Relaxed structures: Ta3Si5C8

In Ta3Si5C8, one Si atom in 10 (site 4 of 5) was replaced by Al, Ga or Sb. All runs used one cell of 32 atoms, in which the atoms and the lattice relaxed.

Ta3Si5C8 (Pm), relaxed in r2SCAN:
{"group": "Pm", "cell": {"a": 5.701, "b": 3.177, "c": 10.46, "beta": 91.19}, "sites": [["C", "1a", 0.029, 0, 0.4964], ["C", "1a", 0.3594, 0, 0.7376], ["C", "1a", 0.671, 0, 0.2399], ["C", "1a", 0.9754, 0, 0.003], ["C", "1b", 0.1724, 0.5, 0.2469], ["C", "1b", 0.4873, 0.5, 0.5006], ["C", "1b", 0.5091, 0.5, 0.0081], ["C", "1b", 0.7997, 0.5, 0.7626], ["Si", "1a", 0.0027, 0, 0.1865], ["Si", "1b", 0.1708, 0.5, 0.4351], ["Si", "1b", 0.4988, 0.5, 0.6818], ["Si", "1b", 0.4998, 0.5, 0.188], ["Si", "1b", 0.8225, 0.5, 0.943], ["Ta", "1a", 0.3257, 0, 0.9332], ["Ta", "1a", 0.6798, 0, 0.4373], ["Ta", "1a", 0.9967, 0, 0.7039]]}

Ta3Si5C8 (Pm), relaxed in PBEsol:
{"group": "Pm", "cell": {"a": 5.676, "b": 3.166, "c": 10.464, "beta": 91.11}, "sites": [["C", "1a", 0.0285, 0, 0.4953], ["C", "1a", 0.3516, 0, 0.7392], ["C", "1a", 0.6748, 0, 0.2399], ["C", "1a", 0.9789, 0, 0.0029], ["C", "1b", 0.175, 0.5, 0.2468], ["C", "1b", 0.4859, 0.5, 0.5016], ["C", "1b", 0.5111, 0.5, 0.0089], ["C", "1b", 0.7986, 0.5, 0.763], ["Si", "1a", 0.0052, 0, 0.1871], ["Si", "1b", 0.1706, 0.5, 0.4335], ["Si", "1b", 0.495, 0.5, 0.6825], ["Si", "1b", 0.5027, 0.5, 0.1893], ["Si", "1b", 0.8241, 0.5, 0.9432], ["Ta", "1a", 0.3268, 0, 0.9344], ["Ta", "1a", 0.6788, 0, 0.4375], ["Ta", "1a", 0.9924, 0, 0.6989]]}

Ta3Si5C8 (Pm), relaxed in HSE06:
{"group": "Pm", "cell": {"a": 5.724, "b": 3.175, "c": 10.361, "beta": 91.07}, "sites": [["C", "1a", 0.1703, 0, 0.2472], ["C", "1a", 0.487, 0, 0.4974], ["C", "1a", 0.5089, 0, 0.0071], ["C", "1a", 0.7977, 0, 0.7603], ["C", "1b", 0.0284, 0.5, 0.499], ["C", "1b", 0.3641, 0.5, 0.7357], ["C", "1b", 0.6689, 0.5, 0.2403], ["C", "1b", 0.9743, 0.5, 0.0021], ["Si", "1a", 0.1692, 0, 0.4366], ["Si", "1a", 0.497, 0, 0.1883], ["Si", "1a", 0.5011, 0, 0.6808], ["Si", "1a", 0.8226, 0, 0.9419], ["Si", "1b", 0.0016, 0.5, 0.1865], ["Ta", "1b", 0.0012, 0.5, 0.71], ["Ta", "1b", 0.3266, 0.5, 0.9326], ["Ta", "1b", 0.6811, 0.5, 0.4382]]}

Ta3Si5C8 (Pm), relaxed in HSEsol:
{"group": "Pm", "cell": {"a": 5.704, "b": 3.161, "c": 10.303, "beta": 91.01}, "sites": [["C", "1a", 0.028, 0, 0.4996], ["C", "1a", 0.3639, 0, 0.736], ["C", "1a", 0.6694, 0, 0.2404], ["C", "1a", 0.9747, 0, 0.0016], ["C", "1b", 0.1703, 0.5, 0.2472], ["C", "1b", 0.4861, 0.5, 0.497], ["C", "1b", 0.5095, 0.5, 0.0071], ["C", "1b", 0.7974, 0.5, 0.7597], ["Si", "1a", 0.0018, 0, 0.1865], ["Si", "1b", 0.1687, 0.5, 0.4368], ["Si", "1b", 0.4971, 0.5, 0.1888], ["Si", "1b", 0.5006, 0.5, 0.6805], ["Si", "1b", 0.8228, 0.5, 0.9415], ["Ta", "1a", 0.0014, 0, 0.7099], ["Ta", "1a", 0.3269, 0, 0.9329], ["Ta", "1a", 0.6813, 0, 0.4386]]}

Al substituting for Si (site 4 of 5) in Ta3Si5C8 (Pm), 1 in 10, relaxed in r2SCAN:
32
Lattice="0 -6.3976 0 5.6474 -3.1988 0.0344 0.0665 3.1988 10.5926" pbc="T T T"
C 0.104 -6.385 0.055
C 2.761 -4.798 0.122
C 0.104 -3.212 0.055
C 2.723 -1.599 0.111
Si 5.639 -6.403 2.014
Si 2.829 -4.798 2.007
Si 5.639 -3.193 2.014
Si 2.812 -1.599 2.01
C 1.871 -6.397 2.536
C 1.871 -3.2 2.536
C 4.678 -7.997 2.65
C 4.7 -4.798 2.62
Si 4.737 -4.798 4.58
Ta 1.879 -3.182 4.614
Si 4.717 -1.599 4.633
Ta 1.879 -0.017 4.614
C 5.547 -6.398 5.245
C 2.945 -4.798 5.217
C 5.547 -3.198 5.245
C 2.944 -1.599 5.394
Al 2.887 -4.798 7.252
Ta 0.076 -3.191 7.345
Si 2.926 -1.599 7.297
Ta 0.076 -0.008 7.345
C 3.763 -3.142 7.929
C 3.763 -0.056 7.929
C 1.174 -1.599 8.094
C 1.037 1.599 8.145
Ta 3.839 -3.208 9.948
Ta 3.839 0.009 9.948
Si 1.041 -1.599 9.996
Si 1.011 1.599 10.022

Al substituting for Si (site 4 of 5) in Ta3Si5C8 (Pm), 1 in 10, relaxed in PBEsol:
32
Lattice="0 -6.3736 0 5.6382 -3.1868 0.0395 0.0761 3.1868 10.5683" pbc="T T T"
C 0.1 -6.359 0.057
C 2.76 -4.78 0.127
C 0.1 -3.201 0.057
C 2.721 -1.593 0.115
Si 5.626 -6.38 2.02
Si 2.825 -4.78 2.016
Si 5.626 -3.18 2.02
Si 2.809 -1.593 2.016
C 1.863 -6.373 2.536
C 1.863 -3.188 2.536
C 4.691 -4.78 2.618
C 4.668 -7.967 2.65
Si 4.731 -4.78 4.564
Ta 1.871 -3.169 4.609
Si 4.705 -1.593 4.617
Ta 1.871 -0.017 4.609
C 5.532 -6.374 5.239
C 2.942 -4.78 5.201
C 5.532 -3.186 5.239
C 2.938 -1.593 5.384
Al 2.892 -4.78 7.233
Ta 0.095 -3.177 7.32
Si 2.932 -1.593 7.281
Ta 0.095 -0.009 7.32
C 3.78 -3.132 7.909
C 3.78 -0.055 7.909
C 1.188 -1.593 8.08
C 1.049 1.593 8.129
Ta 3.849 -3.196 9.926
Ta 3.849 0.009 9.926
Si 1.052 -1.593 9.975
Si 1.018 1.593 10.003

Al substituting for Si (site 4 of 5) in Ta3Si5C8 (Pm), 1 in 10, relaxed in HSE06:
32
Lattice="0 -6.3953 0 5.6409 -3.1976 0.03 0.0585 3.1976 10.5532" pbc="T T T"
C 0.107 -6.382 0.055
C 2.762 -4.796 0.115
C 0.107 -3.21 0.055
C 2.725 -1.599 0.102
Si 5.634 -6.4 2.007
Si 2.83 -4.796 2.003
Si 5.634 -3.193 2.007
Si 2.815 -1.599 2
C 1.874 -6.396 2.526
C 1.874 -3.197 2.526
C 4.676 -7.994 2.637
C 4.697 -4.796 2.609
Si 4.74 -4.796 4.563
Ta 1.874 -3.183 4.6
Si 4.717 -1.599 4.612
Ta 1.874 -0.014 4.6
C 5.541 -6.398 5.229
C 2.941 -4.796 5.181
C 5.541 -3.195 5.229
C 2.939 -1.599 5.351
Al 2.868 -4.796 7.217
Ta 0.061 -3.189 7.331
Si 2.902 -1.599 7.252
Ta 0.061 -0.008 7.331
C 3.738 -3.137 7.901
C 3.738 -0.061 7.901
C 1.159 -1.599 8.056
C 1.02 1.599 8.112
Ta 3.827 -3.205 9.908
Ta 3.827 0.007 9.908
Si 1.028 -1.599 9.955
Si 1 1.599 9.984

Al substituting for Si (site 4 of 5) in Ta3Si5C8 (Pm), 1 in 10, relaxed in HSEsol:
32
Lattice="0 -6.3673 0 5.6191 -3.1836 0.0311 0.0606 3.1836 10.5009" pbc="T T T"
C 0.106 -6.354 0.053
C 2.751 -4.775 0.115
C 0.106 -3.197 0.053
C 2.715 -1.592 0.102
Si 5.611 -6.372 1.999
Si 2.819 -4.775 1.997
Si 5.611 -3.179 1.999
Si 2.804 -1.592 1.993
C 1.865 -6.368 2.514
C 1.865 -3.183 2.514
C 4.657 -7.959 2.625
C 4.678 -4.775 2.598
Si 4.722 -4.775 4.542
Ta 1.865 -3.169 4.579
Si 4.698 -1.592 4.59
Ta 1.865 -0.015 4.579
C 5.519 -6.37 5.208
C 2.93 -4.775 5.155
C 5.519 -3.181 5.208
C 2.928 -1.592 5.323
Al 2.859 -4.775 7.18
Si 2.894 -1.592 7.215
Ta 0.066 -3.174 7.295
Ta 0.066 -0.01 7.295
C 3.728 -3.124 7.861
C 3.728 -0.06 7.861
C 1.161 -1.592 8.015
C 1.021 1.592 8.069
Ta 3.815 -3.19 9.86
Si 1.028 -1.592 9.904
Ta 3.815 0.007 9.86
Si 0.999 1.592 9.934

Ga substituting for Si (site 4 of 5) in Ta3Si5C8 (Pm), 1 in 10, relaxed in r2SCAN:
32
Lattice="0 -6.3924 0 5.653 -3.1962 0.0347 0.0669 3.1962 10.6225" pbc="T T T"
C 0.105 -6.377 0.06
C 2.767 -4.794 0.125
C 0.105 -3.211 0.06
C 2.728 -1.598 0.122
Si 5.644 -6.401 2.019
Si 2.831 -4.794 2.012
Si 5.644 -3.188 2.019
Si 2.812 -1.598 2.018
C 1.871 -6.392 2.539
C 1.871 -3.197 2.539
C 4.708 -4.794 2.623
C 4.68 -7.991 2.665
Si 4.764 -4.794 4.582
Ta 1.882 -3.175 4.611
Ta 1.882 -0.021 4.611
Si 4.727 -1.598 4.658
C 2.967 -4.794 5.183
C 5.562 -6.396 5.269
C 5.562 -3.193 5.269
C 2.944 -1.598 5.416
Ga 2.885 -4.794 7.251
Si 2.928 -1.598 7.32
Ta 0.063 -3.199 7.369
Ta 0.063 0.002 7.369
C 3.761 -3.132 7.957
C 3.761 -0.064 7.957
C 1.17 -1.598 8.111
C 1.02 1.598 8.193
Ta 3.846 -3.209 9.98
Si 1.042 -1.598 10.022
Ta 3.846 0.013 9.98
Si 1.013 1.598 10.067

Ga substituting for Si (site 4 of 5) in Ta3Si5C8 (Pm), 1 in 10, relaxed in PBEsol:
32
Lattice="0 -6.3693 0 5.6442 -3.1847 0.0392 0.0754 3.1847 10.5895" pbc="T T T"
C 0.102 -6.353 0.06
C 2.764 -4.777 0.131
C 0.102 -3.201 0.06
C 2.728 -1.592 0.122
Si 5.632 -6.378 2.023
Si 2.828 -4.777 2.021
Si 5.632 -3.176 2.023
Si 2.811 -1.592 2.02
C 1.862 -6.37 2.538
C 1.862 -3.184 2.538
C 4.699 -4.777 2.62
C 4.671 -7.962 2.661
Si 4.757 -4.777 4.564
Ta 1.873 -3.165 4.606
Si 4.713 -1.592 4.634
Ta 1.873 -0.02 4.606
C 2.963 -4.777 5.17
C 5.545 -6.373 5.259
C 5.545 -3.181 5.259
C 2.938 -1.592 5.397
Ga 2.887 -4.777 7.224
Ta 0.083 -3.182 7.34
Si 2.931 -1.592 7.297
Ta 0.083 -0.002 7.34
C 3.774 -3.125 7.928
C 3.774 -0.06 7.928
C 1.185 -1.592 8.091
C 1.037 1.592 8.163
Ta 3.855 -3.194 9.95
Ta 3.855 0.01 9.95
Si 1.053 -1.592 9.993
Si 1.021 1.592 10.036

Ga substituting for Si (site 4 of 5) in Ta3Si5C8 (Pm), 1 in 10, relaxed in HSE06:
32
Lattice="0 -6.3866 0 5.644 -3.1933 0.031 0.06 3.1933 10.598" pbc="T T T"
C 0.105 -6.371 0.06
C 2.765 -4.79 0.123
C 0.105 -3.209 0.06
C 2.727 -1.597 0.119
Si 5.635 -6.395 2.014
Si 2.828 -4.79 2.01
Si 5.635 -3.185 2.014
Si 2.81 -1.597 2.014
C 1.868 -6.387 2.53
C 1.868 -3.193 2.53
C 4.702 -4.79 2.615
C 4.672 -7.983 2.658
Si 4.77 -4.79 4.568
Ta 1.877 -3.173 4.596
Si 4.725 -1.597 4.648
Ta 1.877 -0.021 4.596
C 2.964 -4.79 5.151
C 5.556 -6.392 5.261
C 5.556 -3.188 5.261
C 2.937 -1.597 5.391
Ga 2.874 -4.79 7.223
Si 2.916 -1.597 7.294
Ta 0.049 -3.197 7.36
Ta 0.049 0.004 7.36
C 3.74 -3.128 7.942
C 3.74 -0.066 7.942
C 1.16 -1.597 8.084
C 1.006 1.597 8.174
Ta 3.83 -3.204 9.957
Si 1.029 -1.597 9.994
Ta 3.83 0.011 9.957
Si 1.001 1.597 10.046

Ga substituting for Si (site 4 of 5) in Ta3Si5C8 (Pm), 1 in 10, relaxed in HSEsol:
32
Lattice="0 -6.3587 0 5.6213 -3.1793 0.0309 0.0599 3.1793 10.5423" pbc="T T T"
C 0.104 -6.343 0.057
C 2.753 -4.769 0.122
C 0.104 -3.195 0.057
C 2.717 -1.59 0.117
Si 5.611 -6.367 2.003
Si 2.818 -4.769 2.003
Si 5.611 -3.171 2.003
Si 2.801 -1.59 2.005
C 1.86 -6.359 2.519
C 1.86 -3.179 2.519
C 4.654 -7.948 2.644
C 4.682 -4.769 2.602
Si 4.749 -4.769 4.547
Ta 1.868 -3.16 4.575
Si 4.706 -1.59 4.622
Ta 1.868 -0.019 4.575
C 2.951 -4.769 5.13
C 5.532 -6.364 5.238
C 5.532 -3.174 5.238
C 2.926 -1.59 5.357
Ga 2.86 -4.769 7.184
Ta 0.05 -3.181 7.325
Si 2.903 -1.59 7.252
Ta 0.05 0.002 7.325
C 3.723 -3.117 7.896
C 3.723 -0.062 7.896
C 1.158 -1.59 8.04
C 1.009 1.59 8.125
Ta 3.815 -3.189 9.903
Si 1.026 -1.59 9.94
Ta 3.815 0.01 9.903
Si 0.999 1.59 9.99

Sb substituting for Si (site 4 of 5) in Ta3Si5C8 (Pm), 1 in 10, relaxed in r2SCAN:
32
Lattice="0 -6.3431 0 5.6059 -3.1715 0.1078 0.1991 3.1715 10.8908" pbc="T T T"
C 0.234 -6.273 0.249
C 2.886 -4.757 0.162
C 0.234 -3.241 0.249
Si 2.899 -1.586 2.002
Si 2.914 -4.757 2.084
Si 0.078 -3.204 2.088
Si 0.078 0.033 2.088
C 1.966 -6.353 2.619
C 1.966 -3.161 2.619
C 4.767 -4.757 2.733
C 4.698 -7.929 2.826
Si 4.822 -4.757 4.65
Ta 1.893 -3.119 4.704
Ta 1.893 -0.052 4.704
Si 4.696 -1.586 4.802
C 3.036 -4.757 5.145
C 5.538 -6.345 5.41
C 5.538 -3.17 5.41
C 2.93 -1.586 5.599
Sb 2.667 -4.757 7.241
Ta 0.194 -3.26 7.525
Si 2.901 -1.586 7.536
Ta 0.194 0.088 7.525
C 3.781 -3.142 8.089
C 3.781 -0.029 8.089
C 1.135 -1.586 8.438
C 5.659 -1.586 9.133
Ta 4.192 -3.077 10.18
Ta 4.192 -0.094 10.18
Si 1.274 -1.586 10.405
Si 1.165 1.586 10.544
C 3.075 -4.757 10.93

Sb substituting for Si (site 4 of 5) in Ta3Si5C8 (Pm), 1 in 10, relaxed in PBEsol:
32
Lattice="0 -6.3195 0 5.5931 -3.1598 0.1039 0.1916 3.1598 10.8561" pbc="T T T"
C 0.233 -6.251 0.245
C 2.888 -4.74 0.165
C 0.233 -3.229 0.245
Si 2.89 -1.58 1.99
Si 2.907 -4.74 2.085
Si 0.073 -3.192 2.087
Si 0.073 0.032 2.087
C 1.956 -6.332 2.61
C 1.956 -3.147 2.61
C 4.753 -4.74 2.725
C 4.68 -7.899 2.816
Si 4.82 -4.74 4.635
Ta 1.883 -3.111 4.685
Ta 1.883 -0.049 4.685
Si 4.675 -1.58 4.784
C 3.029 -4.74 5.124
C 5.52 -6.325 5.406
C 5.52 -3.155 5.406
C 2.912 -1.58 5.583
Sb 2.658 -4.74 7.223
Ta 0.196 -3.238 7.485
Si 2.898 -1.58 7.515
Ta 0.196 0.078 7.485
C 3.781 -3.135 8.064
C 3.781 -0.024 8.064
C 1.13 -1.58 8.412
C 5.606 -1.58 9.084
Ta 4.178 -3.072 10.147
Ta 4.178 -0.088 10.147
Si 1.269 -1.58 10.363
Si 1.152 1.58 10.499
C 3.057 -4.74 10.881

Sb substituting for Si (site 4 of 5) in Ta3Si5C8 (Pm), 1 in 10, relaxed in HSE06:
32
Lattice="0 -6.3389 0 5.5931 -3.1694 0.1124 0.208 3.1694 10.8606" pbc="T T T"
C 0.239 -6.269 0.249
C 2.887 -4.754 0.165
C 0.239 -3.239 0.249
Si 2.898 -1.585 1.994
Si 2.91 -4.754 2.085
Si 0.08 -3.202 2.086
Si 0.08 0.032 2.086
C 1.964 -6.352 2.618
C 1.964 -3.156 2.618
C 4.756 -4.754 2.729
C 4.688 -7.924 2.822
Si 4.82 -4.754 4.637
Ta 1.893 -3.125 4.695
Ta 1.893 -0.044 4.695
Si 4.692 -1.585 4.791
C 3.033 -4.754 5.146
C 5.53 -6.341 5.393
C 5.53 -3.167 5.393
C 2.919 -1.585 5.575
Sb 2.679 -4.754 7.233
Ta 0.196 -3.263 7.508
Si 2.893 -1.585 7.509
Ta 0.196 0.094 7.508
C 3.77 -3.136 8.062
C 3.77 -0.034 8.062
C 1.127 -1.585 8.418
C 5.639 -1.585 9.117
Ta 4.199 -3.07 10.152
Ta 4.199 -0.099 10.152
Si 1.283 -1.585 10.377
Si 1.175 1.585 10.519
C 3.083 -4.754 10.897

Sb substituting for Si (site 4 of 5) in Ta3Si5C8 (Pm), 1 in 10, relaxed in HSEsol:
32
Lattice="0 -6.31 0 5.566 -3.155 0.1102 0.2038 3.155 10.8102" pbc="T T T"
C 0.236 -6.241 0.247
C 2.875 -4.732 0.164
C 0.236 -3.224 0.247
Si 2.883 -1.577 1.984
Si 2.896 -4.732 2.078
Si 0.078 -3.187 2.078
Si 0.078 0.032 2.078
C 1.953 -6.323 2.605
C 1.953 -3.142 2.605
C 4.732 -4.732 2.716
C 4.663 -7.887 2.809
Si 4.799 -4.732 4.617
Ta 1.882 -3.11 4.673
Ta 1.882 -0.045 4.673
Si 4.666 -1.577 4.769
C 3.018 -4.732 5.119
C 5.501 -6.313 5.375
C 5.501 -3.152 5.375
C 2.903 -1.577 5.551
Sb 2.661 -4.732 7.196
Ta 0.199 -3.244 7.469
Si 2.88 -1.577 7.476
Ta 0.199 0.089 7.469
C 3.752 -3.126 8.023
C 3.752 -0.029 8.023
C 1.119 -1.577 8.381
C 5.601 -1.577 9.064
Ta 4.175 -3.059 10.103
Ta 4.175 -0.096 10.103
Si 1.274 -1.577 10.327
Si 1.165 1.577 10.465
C 3.063 -4.732 10.842
